Relaxed structures: Mg9Si5

In Mg9Si5, one Mg atom in 18 (4-fold site) was replaced by Zn, Sn or Pb. All runs used one cell of 28 atoms, in which the atoms and the lattice relaxed.

Mg9Si5 (P63/m), relaxed in BEEF-vdW (VASP):
{"group": "P6_3/m", "cell": {"a": 7.159, "c": 12.285}, "sites": [["Mg", "6h", 0.0719, 0.726, 0.75], ["Mg", "12i", 0.084, 0.6788, 0.0832], ["Si", "2c", "1/3", "2/3", 0.25], ["Si", "4e", 0, 0, 0.1011], ["Si", "4f", "1/3", "2/3", 0.5878]]}

Mg9Si5 (P63/m), relaxed in r2SCAN+rVV10 (our DFT code):
{"group": "P6_3/m", "cell": {"a": 7.13, "c": 12.264}, "sites": [["Mg", "6h", 0.0721, 0.7264, 0.75], ["Mg", "12i", 0.0843, 0.6788, 0.0831], ["Si", "2c", "1/3", "2/3", 0.25], ["Si", "4e", 0, 0, 0.1008], ["Si", "4f", "1/3", "2/3", 0.5872]]}

Zn substituting for Mg (4-fold site) in Mg9Si5 (P63/m), 1 in 18, relaxed in r2SCAN (our DFT code):
28
Lattice="7.0769 -0.0031 0.0092 -3.5411 6.1679 -0.0402 0.0156 -0.0703 12.2594" pbc="T T T"
Mg 0.818 2.457 1.019
Mg 0.986 5.622 1.015
Si -3.415 6.013 1.007
Si 3.586 2.041 1.106
Zn -1.737 4.087 1.09
Mg 2.201 0.389 3.031
Mg 2.858 3.986 2.999
Si -0.029 4.072 3.042
Mg 5.585 1.672 3.076
Si 7.068 -0.03 4.77
Si 3.534 2.026 5.07
Mg 0.831 2.454 5.099
Mg -1.832 4.178 5.13
Mg 0.971 5.622 5.087
Si 7.079 -0.037 7.249
Mg 2.586 0.506 7.178
Mg 5.335 1.955 7.169
Mg 2.699 3.618 7.156
Si 0.004 4.087 7.195
Mg -2.058 4.453 9.148
Si 3.532 2.033 9.234
Mg 0.719 2.136 9.209
Mg 1.332 5.686 9.158
Si -0.009 -0.015 10.869
Si -0.024 4.064 11.238
Mg 2.555 0.441 11.303
Mg 5.345 1.962 11.265
Mg 2.74 3.677 11.324

Zn substituting for Mg (4-fold site) in Mg9Si5 (P63/m), 1 in 18, relaxed in PBEsol (our DFT code):
28
Lattice="7.0656 -0.0045 0.0098 -3.5367 6.1609 -0.0386 0.0167 -0.0669 12.1933" pbc="T T T"
Mg 0.813 2.446 1.011
Mg 0.994 5.623 1.009
Si -3.399 5.996 1
Si 3.582 2.047 1.113
Zn -1.73 4.084 1.078
Mg 2.201 0.396 3.013
Mg 2.857 3.984 2.988
Si -0.031 4.071 3.023
Mg 5.58 1.666 3.056
Si 7.058 -0.028 4.743
Si 3.527 2.025 5.03
Mg 0.826 2.454 5.075
Mg -1.829 4.177 5.104
Mg 0.971 5.615 5.065
Mg 2.575 0.507 7.134
Mg 5.327 1.949 7.129
Mg 2.697 3.618 7.117
Si 7.065 -0.037 7.222
Si 0.002 4.084 7.167
Mg -2.048 4.448 9.103
Mg 1.316 5.672 9.115
Si 3.523 2.029 9.188
Mg 0.713 2.141 9.157
Si -0.011 -0.013 10.794
Mg 5.337 1.956 11.212
Si -0.028 4.062 11.174
Mg 2.546 0.445 11.253
Mg 2.74 3.672 11.266

Zn substituting for Mg (4-fold site) in Mg9Si5 (P63/m), 1 in 18, relaxed in BEEF-vdW (VASP):
28
Lattice="7.1064 -0.0006 0.0095 -3.5537 6.1846 -0.0361 0.0161 -0.062 12.2678" pbc="T T T"
Mg 0.826 2.468 1.023
Mg 0.985 5.639 1.021
Si -3.451 6.051 1.017
Si 3.586 2.044 1.114
Zn -1.756 4.121 1.091
Mg 2.218 0.401 3.044
Mg 2.869 3.995 3.015
Mg 5.62 1.675 3.069
Si -0.015 4.087 3.056
Si 3.55 6.158 4.734
Si 3.555 2.036 5.067
Mg 0.84 2.462 5.112
Mg -1.832 4.188 5.134
Mg 0.984 5.643 5.1
Mg 2.594 0.511 7.182
Mg 5.362 1.964 7.177
Mg 2.716 3.638 7.165
Si 0.006 4.103 7.21
Si 7.11 -0.03 7.26
Si 3.549 2.043 9.241
Mg 0.722 2.154 9.207
Mg -2.061 4.464 9.162
Mg 1.331 5.707 9.17
Si -0.011 -0.01 10.868
Si -0.016 4.082 11.229
Mg 2.564 0.452 11.305
Mg 5.371 1.973 11.283
Mg 2.748 3.688 11.321

Zn substituting for Mg (4-fold site) in Mg9Si5 (P63/m), 1 in 18, relaxed in r2SCAN+rVV10 (our DFT code):
28
Lattice="7.0644 -0.0032 0.0095 -3.535 6.158 -0.0408 0.0161 -0.0712 12.2384" pbc="T T T"
Mg 0.816 2.453 1.016
Mg 0.983 5.612 1.013
Si -3.409 6.003 1.005
Si 3.58 2.038 1.105
Zn -1.734 4.079 1.088
Mg 2.197 0.39 3.026
Mg 2.854 3.98 2.993
Si -0.029 4.065 3.036
Mg 5.578 1.664 3.068
Si 7.057 -0.031 4.765
Si 3.528 2.022 5.059
Mg 0.829 2.45 5.091
Mg -1.828 4.17 5.121
Mg 0.97 5.612 5.078
Mg 2.696 3.611 7.144
Si 7.067 -0.037 7.242
Mg 2.582 0.505 7.165
Mg 5.325 1.951 7.156
Si 0.004 4.08 7.183
Mg -2.052 4.446 9.132
Mg 1.328 5.674 9.142
Si 3.525 2.029 9.219
Mg 0.716 2.133 9.192
Si -0.009 -0.015 10.848
Mg 5.335 1.958 11.247
Si -0.025 4.057 11.217
Mg 2.551 0.441 11.284
Mg 2.736 3.67 11.305

Zn substituting for Mg (4-fold site) in Mg9Si5 (P63/m), 1 in 18, relaxed in HSE06 (our DFT code):
28
Lattice="7.0877 -0.0017 0.0094 -3.5453 6.1722 -0.0356 0.016 -0.0611 12.2535" pbc="T T T"
Mg 0.822 2.464 1.021
Mg 0.985 5.631 1.016
Si -3.438 6.04 1.025
Si 3.584 2.047 1.105
Zn -1.749 4.112 1.085
Mg 2.207 0.398 3.035
Mg 2.859 3.995 3.008
Si -0.019 4.081 3.047
Mg 5.602 1.674 3.072
Si 7.082 -0.025 4.778
Si 3.543 2.033 5.068
Mg 0.836 2.459 5.102
Mg -1.829 4.182 5.122
Mg 0.977 5.632 5.091
Mg 2.587 0.508 7.172
Mg 5.347 1.96 7.165
Mg 2.707 3.63 7.154
Si 0.005 4.094 7.194
Si 7.091 -0.03 7.261
Si 3.539 2.037 9.226
Mg 0.721 2.137 9.202
Mg -2.058 4.457 9.151
Mg 1.333 5.697 9.159
Si -0.009 -0.015 10.867
Si -0.021 4.073 11.229
Mg 2.558 0.449 11.294
Mg 5.356 1.964 11.26
Mg 2.742 3.678 11.307

Sn substituting for Mg (4-fold site) in Mg9Si5 (P63/m), 1 in 18, relaxed in r2SCAN (our DFT code):
28
Lattice="7.2224 -0.0105 -0.0754 -3.6202 6.1885 0.0304 -0.1285 -0.0144 12.3087" pbc="T T T"
Mg 0.847 2.499 0.96
Mg 0.918 5.625 1.016
Si 3.516 1.971 1.077
Sn -1.934 4.2 1.056
Si 7.114 0.037 1.169
Mg 5.646 1.649 3.05
Mg 2.168 0.464 3.105
Mg 2.8 3.991 3.079
Si -0.065 4.094 3.086
Si 3.536 6.142 4.873
Si 3.536 2.046 5.055
Mg -1.911 4.18 5.14
Mg 0.917 5.664 5.142
Mg 0.774 2.465 5.16
Mg 5.392 1.972 7.135
Mg 2.689 3.671 7.15
Mg 2.563 0.498 7.164
Si -0.068 4.112 7.207
Si -0.056 0 7.397
Si 3.564 2.052 9.183
Mg 0.673 2.166 9.203
Mg -2.179 4.484 9.238
Mg 1.35 5.737 9.195
Si -0.087 0.044 11.082
Si -0.027 4.137 11.117
Mg 2.555 0.504 11.185
Mg 5.361 2.009 11.216
Mg 2.657 3.686 11.221

Sn substituting for Mg (4-fold site) in Mg9Si5 (P63/m), 1 in 18, relaxed in PBEsol (our DFT code):
28
Lattice="7.1991 -0.009 -0.058 -3.6072 6.185 0.0271 -0.0992 -0.0038 12.2454" pbc="T T T"
Mg 0.853 2.506 0.976
Sn -1.891 4.209 1.029
Mg 0.947 5.635 1.008
Si 3.53 1.987 1.083
Si 7.121 0.043 1.177
Mg 5.63 1.66 3.05
Mg 2.184 0.473 3.093
Mg 2.819 4.004 3.066
Si -0.045 4.106 3.074
Si 3.543 6.15 4.849
Si 3.54 2.057 5.027
Mg 0.784 2.472 5.138
Mg -1.887 4.19 5.118
Mg 0.936 5.669 5.129
Mg 2.56 0.507 7.126
Mg 5.382 1.977 7.108
Mg 2.697 3.675 7.119
Si -0.055 4.116 7.194
Si -0.048 0.005 7.36
Si 3.556 2.055 9.15
Mg 0.674 2.153 9.161
Mg -2.153 4.489 9.193
Mg 1.342 5.737 9.15
Si -0.071 0.031 11.005
Si -0.028 4.136 11.077
Mg 2.553 0.513 11.153
Mg 5.36 1.988 11.179
Mg 2.67 3.682 11.181

Sn substituting for Mg (4-fold site) in Mg9Si5 (P63/m), 1 in 18, relaxed in BEEF-vdW (VASP):
28
Lattice="7.2443 -0.0127 -0.0668 -3.6329 6.2097 0.0377 -0.1141 0.0087 12.3258" pbc="T T T"
Mg 0.85 2.524 0.977
Sn -1.944 4.249 1.033
Mg 0.93 5.649 1.02
Si 3.523 1.981 1.077
Si 7.12 0.072 1.206
Mg 2.189 0.482 3.121
Mg 5.65 1.678 3.065
Mg 2.816 4.024 3.096
Si -0.047 4.126 3.101
Si 3.56 6.18 4.909
Si 3.56 2.068 5.063
Mg -1.903 4.211 5.149
Mg 0.791 2.494 5.17
Mg 0.933 5.695 5.163
Mg 5.419 1.986 7.149
Mg 2.575 0.508 7.172
Mg 2.708 3.694 7.169
Si -0.059 4.136 7.236
Si -0.046 0.009 7.427
Si 3.583 2.063 9.198
Mg 0.678 2.168 9.219
Mg 1.352 5.768 9.217
Mg -2.166 4.5 9.257
Si -0.078 0.038 11.109
Si -0.023 4.155 11.134
Mg 2.568 0.515 11.199
Mg 5.386 2.002 11.245
Mg 2.669 3.692 11.232

Sn substituting for Mg (4-fold site) in Mg9Si5 (P63/m), 1 in 18, relaxed in r2SCAN+rVV10 (our DFT code):
28
Lattice="7.2086 -0.0086 -0.074 -3.6117 6.177 0.0289 -0.1262 -0.016 12.2813" pbc="T T T"
Mg 0.846 2.495 0.958
Mg 0.921 5.616 1.014
Si 3.512 1.97 1.078
Sn -1.923 4.189 1.052
Si 7.105 0.037 1.164
Mg 5.634 1.646 3.044
Mg 2.163 0.463 3.098
Mg 2.8 3.982 3.07
Si -0.062 4.087 3.078
Si 3.531 6.131 4.855
Si 3.53 2.043 5.043
Mg 0.774 2.459 5.15
Mg -1.905 4.172 5.127
Mg 0.918 5.654 5.132
Mg 2.558 0.498 7.148
Mg 5.38 1.971 7.121
Mg 2.686 3.665 7.134
Si -0.067 4.105 7.194
Si -0.056 0 7.377
Si 3.557 2.05 9.165
Mg 0.671 2.162 9.184
Mg -2.172 4.478 9.219
Mg 1.349 5.726 9.173
Si -0.084 0.043 11.051
Si -0.024 4.129 11.094
Mg 2.551 0.503 11.164
Mg 5.352 2.004 11.193
Mg 2.656 3.681 11.202

Sn substituting for Mg (4-fold site) in Mg9Si5 (P63/m), 1 in 18, relaxed in HSE06 (our DFT code):
28
Lattice="7.2304 -0.0176 -0.0801 -3.6302 6.1953 0.0412 -0.1368 0.0025 12.2996" pbc="T T T"
Mg 0.85 2.504 0.957
Sn -1.955 4.231 1.037
Mg 0.93 5.637 1.011
Si 3.526 1.987 1.066
Si 7.123 0.044 1.214
Mg 5.645 1.653 3.049
Mg 2.169 0.474 3.105
Mg 2.795 4.003 3.089
Si -0.079 4.107 3.073
Si 3.529 6.149 4.908
Si 3.531 2.052 5.047
Mg -1.919 4.193 5.136
Mg 0.905 5.674 5.14
Mg 0.766 2.476 5.151
Mg 2.549 0.497 7.148
Mg 5.395 1.97 7.123
Mg 2.685 3.684 7.139
Si -0.077 4.12 7.201
Si -0.063 0.007 7.428
Si 3.56 2.052 9.165
Mg 0.668 2.172 9.198
Mg -2.187 4.492 9.243
Mg 1.337 5.746 9.198
Si -0.092 0.05 11.115
Si -0.034 4.146 11.113
Mg 2.551 0.512 11.17
Mg 5.36 2.009 11.194
Mg 2.646 3.687 11.192

Pb substituting for Mg (4-fold site) in Mg9Si5 (P63/m), 1 in 18, relaxed in r2SCAN (our DFT code):
28
Lattice="7.2573 -0.0161 -0.0644 -3.6425 6.2054 0.0488 -0.1094 0.0328 12.3513" pbc="T T T"
Mg 0.839 2.543 0.989
Pb -2.012 4.268 1.023
Mg 0.894 5.639 1.035
Si 3.465 1.948 1.065
Si 7.051 0.135 1.229
Mg 2.182 0.486 3.138
Mg 5.659 1.697 3.086
Si -0.026 4.133 3.143
Mg 2.799 4.051 3.142
Si 3.577 6.183 4.972
Si 3.584 2.076 5.087
Mg 0.805 2.506 5.185
Mg -1.891 4.219 5.169
Mg 0.939 5.698 5.178
Mg 2.598 0.516 7.189
Mg 5.453 1.982 7.157
Mg 2.731 3.707 7.185
Si -0.041 4.141 7.241
Si -3.662 6.223 7.518
Si 3.616 2.072 9.208
Mg 0.694 2.181 9.234
Mg -2.144 4.488 9.273
Mg 1.376 5.777 9.254
Si 0.007 4.164 11.132
Si -0.074 0.052 11.167
Mg 2.583 0.529 11.193
Mg 2.665 3.686 11.232
Mg 5.409 2.012 11.276

Pb substituting for Mg (4-fold site) in Mg9Si5 (P63/m), 1 in 18, relaxed in PBEsol (our DFT code):
28
Lattice="7.2355 -0.0129 -0.0577 -3.6289 6.1988 0.0441 -0.0982 0.0303 12.2774" pbc="T T T"
Mg 0.842 2.543 0.987
Pb -1.975 4.262 1.011
Mg 0.915 5.635 1.02
Si 3.477 1.95 1.072
Si 7.057 0.132 1.226
Mg 2.185 0.487 3.12
Mg 5.638 1.698 3.071
Mg 2.811 4.041 3.112
Si -0.016 4.132 3.123
Si 3.574 6.18 4.925
Si 3.576 2.079 5.049
Mg -1.88 4.22 5.143
Mg 0.804 2.501 5.159
Mg 0.95 5.695 5.154
Mg 2.589 0.518 7.142
Mg 5.435 1.985 7.118
Mg 2.729 3.704 7.14
Si -0.037 4.139 7.219
Si -0.022 0.019 7.419
Si 3.602 2.071 9.159
Mg 0.689 2.166 9.182
Mg -2.142 4.493 9.221
Mg 1.37 5.771 9.192
Si -0.066 0.042 11.081
Mg 2.576 0.53 11.139
Si 0.001 4.158 11.066
Mg 5.396 1.995 11.218
Mg 2.671 3.683 11.18

Pb substituting for Mg (4-fold site) in Mg9Si5 (P63/m), 1 in 18, relaxed in BEEF-vdW (VASP):
28
Lattice="7.2809 -0.0176 -0.0567 -3.6555 6.2286 0.0546 -0.0964 0.0521 12.366" pbc="T T T"
Mg 0.841 2.566 1.002
Pb -2.022 4.302 1.018
Mg 0.903 5.658 1.032
Si 3.471 1.945 1.066
Si 7.061 0.162 1.26
Mg 5.662 1.727 3.104
Mg 2.203 0.502 3.155
Mg 2.815 4.083 3.16
Si -0.007 4.162 3.161
Si 3.606 2.097 5.094
Si -3.68 6.236 5.053
Mg 0.817 2.527 5.199
Mg -1.886 4.251 5.18
Mg 0.956 5.731 5.2
Mg 2.614 0.524 7.199
Mg 5.483 1.997 7.169
Mg 2.749 3.73 7.2
Si -0.031 4.166 7.269
Si -3.664 6.254 7.546
Si 3.636 2.086 9.218
Mg 0.701 2.186 9.247
Mg -2.14 4.511 9.288
Mg 1.385 5.81 9.27
Si 0.01 4.184 11.14
Si -0.068 0.053 11.188
Mg 2.597 0.539 11.197
Mg 2.68 3.698 11.242
Mg 5.434 2.013 11.296

Pb substituting for Mg (4-fold site) in Mg9Si5 (P63/m), 1 in 18, relaxed in r2SCAN+rVV10 (our DFT code):
28
Lattice="7.244 -0.0159 -0.0641 -3.6357 6.1951 0.0476 -0.1087 0.0308 12.3234" pbc="T T T"
Mg 0.837 2.539 0.986
Pb -2.003 4.259 1.019
Mg 0.895 5.629 1.031
Si 3.462 1.944 1.065
Si 7.043 0.133 1.228
Mg 2.175 0.483 3.13
Mg 5.646 1.694 3.079
Mg 2.797 4.041 3.13
Si -0.025 4.125 3.135
Si 3.57 6.172 4.955
Si 3.576 2.071 5.073
Mg 0.803 2.5 5.174
Mg -1.888 4.211 5.158
Mg 0.937 5.687 5.166
Mg 5.442 1.978 7.14
Mg 2.593 0.515 7.172
Mg 2.726 3.699 7.168
Si -0.042 4.134 7.228
Si -3.656 6.212 7.5
Si 3.608 2.068 9.188
Mg 0.692 2.175 9.214
Mg 1.375 5.767 9.23
Mg -2.142 4.482 9.252
Si -0.074 0.051 11.137
Si 0.007 4.156 11.106
Mg 2.579 0.527 11.17
Mg 2.663 3.679 11.209
Mg 5.398 2.007 11.254

Pb substituting for Mg (4-fold site) in Mg9Si5 (P63/m), 1 in 18, relaxed in HSE06 (our DFT code):
28
Lattice="7.2577 -0.026 -0.0621 -3.6511 6.215 0.0533 -0.1054 0.0442 12.3429" pbc="T T T"
Si 3.482 1.957 1.049
Mg 0.839 2.535 0.979
Pb -2.016 4.289 1.006
Mg 0.912 5.647 1.022
Si 7.07 0.117 1.311
Mg 2.189 0.491 3.136
Mg 5.646 1.706 3.093
Si -0.033 4.142 3.128
Mg 2.795 4.062 3.148
Si 3.57 6.188 5.017
Si 3.578 2.079 5.078
Mg 0.798 2.515 5.172
Mg -1.895 4.233 5.162
Mg 0.929 5.706 5.171
Mg 5.459 1.973 7.144
Mg 2.587 0.512 7.172
Mg 2.728 3.721 7.171
Si -0.045 4.148 7.232
Si -3.67 6.237 7.567
Si 3.609 2.071 9.188
Mg 0.695 2.188 9.229
Mg -2.144 4.494 9.264
Mg 1.366 5.786 9.255
Si 0.001 4.171 11.121
Si -0.078 0.063 11.222
Mg 2.582 0.532 11.179
Mg 5.4 2.01 11.25
Mg 2.663 3.689 11.211
